Relaxed structures: TaRu5Si4

The outermost plane of Ru on both faces of a (101) film of TaRu5Si4 was replaced by Co, Mo or Ir. The film has 30 atoms in its cell. They relaxed, at the in-plane lattice that an earlier step gave it.

A (101) film of TaRu5Si4, about 9 Å thick (on the ordered crystal's own axes), relaxed in PBEsol:
30
Lattice="15.6002 0 0 0 2.9026 0 0 0 21.0077" pbc="T T F"
Si 9.203 0 6.713
Ru 1.512 1.451 6.694
Si 12.479 0 6.842
Ta 15.166 0 7.284
Ru 4.377 1.451 7.489
Ru 7.63 1.451 7.747
Ru 10.705 1.451 7.89
Si 2.648 0 8.297
Si 5.807 0 8.636
Ru 13.342 1.451 8.745
Si 8.514 0 9.431
Ru 0.811 1.451 9.36
Si 11.567 0 9.807
Ru 3.578 1.451 10.222
Ta 14.52 0 10.504
Ru 6.72 1.451 10.504
Ru 9.862 1.451 10.786
Si 1.874 0 11.201
Si 4.927 0 11.577
Ru 12.629 1.451 11.647
Ru 0.098 1.451 12.262
Si 7.633 0 12.371
Si 10.792 0 12.71
Ru 2.736 1.451 13.118
Ru 5.811 1.451 13.261
Ru 9.064 1.451 13.519
Ta 13.874 0 13.723
Si 0.961 0 14.166
Si 4.237 0 14.294
Ru 11.928 1.451 14.314

A (101) film of TaRu5Si4, about 9 Å thick (on the ordered crystal's own axes), relaxed in r2SCAN:
30
Lattice="15.6002 0 0 0 2.9026 0 0 0 21.0077" pbc="T T F"
Si 9.233 0 6.691
Ru 1.544 1.451 6.678
Si 12.536 0 6.804
Ta 15.2 0 7.266
Ru 4.395 1.451 7.507
Ru 7.669 1.451 7.737
Ru 10.751 1.451 7.826
Si 2.656 0 8.312
Si 5.849 0 8.605
Ru 13.367 1.451 8.727
Si 8.502 0 9.443
Ru 0.817 1.451 9.369
Si 11.581 0 9.772
Ru 3.557 1.451 10.257
Ta 14.52 0 10.504
Ru 6.72 1.451 10.504
Ru 9.883 1.451 10.751
Si 1.86 0 11.236
Si 4.938 0 11.565
Ru 12.623 1.451 11.639
Ru 0.073 1.451 12.281
Si 7.591 0 12.403
Si 10.784 0 12.696
Ru 2.689 1.451 13.182
Ru 5.772 1.451 13.271
Ru 9.046 1.451 13.501
Ta 13.841 0 13.742
Si 0.904 0 14.204
Si 4.207 0 14.317
Ru 11.896 1.451 14.33

A (101) film of TaRu5Si4, about 9 Å thick (on the ordered crystal's own axes), with Co for the outermost Ru, spin-polarized, relaxed in PBEsol:
30
Lattice="15.6002 0 0 0 2.9026 0 0 0 20.6173" pbc="T T F"
Si 9.234 0 6.516
Si 12.578 0 6.588
Co 1.608 1.451 6.665
Ta 15.287 0 7.132
Ru 4.33 1.451 7.309
Ru 7.655 1.451 7.551
Ru 10.788 1.451 7.622
Si 2.643 0 8.163
Si 5.813 0 8.414
Ru 13.421 1.451 8.505
Ru 0.816 1.451 9.207
Si 8.495 0 9.251
Si 11.581 0 9.528
Ru 3.55 1.451 10.075
Ta 14.52 0 10.309
Ru 6.72 1.451 10.309
Ru 9.89 1.451 10.542
Si 1.86 0 11.089
Si 4.945 0 11.366
Ru 12.624 1.451 11.41
Ru 0.019 1.451 12.112
Si 7.627 0 12.204
Si 10.797 0 12.455
Ru 2.653 1.451 12.996
Ru 5.786 1.451 13.066
Ru 9.11 1.451 13.308
Ta 13.754 0 13.486
Si 0.862 0 14.029
Co 11.833 1.451 13.952
Si 4.207 0 14.101

A (101) film of TaRu5Si4, about 9 Å thick (on the ordered crystal's own axes), with Co for the outermost Ru, spin-polarized, relaxed in r2SCAN (doubtful):
30
Lattice="15.6002 0 0 0 2.9026 0 0 0 20.6173" pbc="T T F"
Si 9.262 0 6.497
Si 12.616 0 6.562
Co 1.653 1.451 6.586
Ta 15.303 0 7.106
Ru 4.361 1.451 7.318
Ru 7.694 1.451 7.548
Ru 10.828 1.451 7.575
Si 2.641 0 8.149
Si 5.851 0 8.386
Ru 13.449 1.451 8.486
Ru 0.822 1.451 9.214
Si 8.488 0 9.267
Si 11.592 0 9.507
Ru 3.539 1.451 10.092
Ta 14.52 0 10.309
Ru 6.72 1.451 10.309
Ru 9.902 1.451 10.525
Si 1.849 0 11.11
Si 4.952 0 11.35
Ru 12.618 1.451 11.403
Ru 15.592 1.451 12.131
Si 7.589 0 12.231
Si 10.8 0 12.468
Ru 2.612 1.451 13.042
Ru 5.746 1.451 13.069
Ru 9.079 1.451 13.299
Ta 13.737 0 13.512
Co 11.787 1.451 14.032
Si 0.824 0 14.055
Si 4.178 0 14.12

A (101) film of TaRu5Si4, about 9 Å thick (on the ordered crystal's own axes), with Mo for the outermost Ru, relaxed in PBEsol:
30
Lattice="15.6002 0 0 0 2.9026 0 0 0 20.6173" pbc="T T F"
Mo 1.621 1.451 6.351
Si 9.151 0 6.48
Si 12.438 0 6.659
Ta 15.153 0 7.128
Ru 4.318 1.451 7.295
Ru 7.566 1.451 7.522
Ru 10.66 1.451 7.672
Si 2.661 0 8.215
Si 5.768 0 8.449
Ru 13.31 1.451 8.563
Si 8.48 0 9.183
Ru 0.855 1.451 9.164
Si 11.52 0 9.576
Ru 3.622 1.451 10.066
Ta 14.52 0 10.309
Ru 6.72 1.451 10.309
Ru 9.819 1.451 10.551
Si 1.92 0 11.041
Si 4.961 0 11.434
Ru 12.585 1.451 11.454
Ru 0.13 1.451 12.054
Si 7.672 0 12.169
Si 10.779 0 12.403
Ru 2.78 1.451 12.946
Ru 5.874 1.451 13.096
Ru 9.122 1.451 13.323
Ta 13.887 0 13.489
Si 1.002 0 13.958
Si 4.289 0 14.138
Mo 11.819 1.451 14.266

A (101) film of TaRu5Si4, about 9 Å thick (on the ordered crystal's own axes), with Mo for the outermost Ru, relaxed in r2SCAN:
30
Lattice="15.6002 0 0 0 2.9026 0 0 0 20.6173" pbc="T T F"
Mo 1.701 1.451 6.32
Si 9.213 0 6.458
Si 12.537 0 6.597
Ta 15.224 0 7.098
Ru 4.333 1.451 7.33
Ru 7.633 1.451 7.511
Ru 10.752 1.451 7.59
Si 2.664 0 8.254
Si 5.837 0 8.398
Ru 13.373 1.451 8.53
Si 8.468 0 9.208
Ru 0.841 1.451 9.173
Si 11.559 0 9.516
Ru 3.571 1.451 10.119
Ta 14.52 0 10.309
Ru 6.72 1.451 10.309
Ru 9.869 1.451 10.498
Si 1.882 0 11.102
Si 4.972 0 11.409
Ru 12.6 1.451 11.445
Ru 0.067 1.451 12.087
Si 7.603 0 12.22
Si 10.776 0 12.364
Ru 2.688 1.451 13.028
Ru 5.808 1.451 13.106
Ru 9.107 1.451 13.287
Ta 13.816 0 13.519
Si 0.904 0 14.02
Si 4.228 0 14.16
Mo 11.739 1.451 14.297

A (101) film of TaRu5Si4, about 9 Å thick (on the ordered crystal's own axes), with Ir for the outermost Ru, relaxed in PBEsol:
30
Lattice="15.6002 0 0 0 2.9026 0 0 0 20.6173" pbc="T T F"
Si 9.214 0 6.521
Ir 1.591 1.451 6.506
Si 12.463 0 6.657
Ta 15.121 0 7.087
Ru 4.411 1.451 7.259
Ru 7.638 1.451 7.555
Ru 10.706 1.451 7.713
Si 2.715 0 8.11
Si 5.814 0 8.434
Ru 13.347 1.451 8.562
Ru 0.801 1.451 9.145
Si 8.513 0 9.238
Si 11.563 0 9.632
Ru 3.584 1.451 10.015
Ta 14.52 0 10.309
Ru 6.72 1.451 10.309
Ru 9.857 1.451 10.602
Si 1.877 0 10.986
Si 4.927 0 11.38
Ru 12.639 1.451 11.473
Ru 0.094 1.451 12.055
Si 7.627 0 12.184
Si 10.725 0 12.507
Ru 2.734 1.451 12.904
Ru 5.803 1.451 13.063
Ru 9.029 1.451 13.359
Ta 13.92 0 13.53
Si 0.978 0 13.961
Si 4.226 0 14.097
Ir 11.85 1.451 14.111

A (101) film of TaRu5Si4, about 9 Å thick (on the ordered crystal's own axes), with Ir for the outermost Ru, relaxed in r2SCAN:
30
Lattice="15.6002 0 0 0 2.9026 0 0 0 20.6173" pbc="T T F"
Si 9.237 0 6.496
Ir 1.616 1.451 6.508
Si 12.504 0 6.626
Ta 15.144 0 7.065
Ru 4.424 1.451 7.276
Ru 7.669 1.451 7.543
Ru 10.744 1.451 7.656
Si 2.724 0 8.132
Si 5.852 0 8.404
Ru 13.369 1.451 8.543
Si 8.498 0 9.246
Ru 0.805 1.451 9.153
Si 11.576 0 9.595
Ru 3.565 1.451 10.049
Ta 14.52 0 10.309
Ru 6.72 1.451 10.309
Ru 9.875 1.451 10.568
Si 1.864 0 11.022
Si 4.942 0 11.371
Ru 12.636 1.451 11.464
Ru 0.071 1.451 12.074
Si 7.588 0 12.214
Si 10.716 0 12.486
Ru 2.696 1.451 12.961
Ru 5.771 1.451 13.074
Ru 9.016 1.451 13.342
Ta 13.897 0 13.552
Si 0.936 0 13.992
Si 4.203 0 14.121
Ir 11.824 1.451 14.109
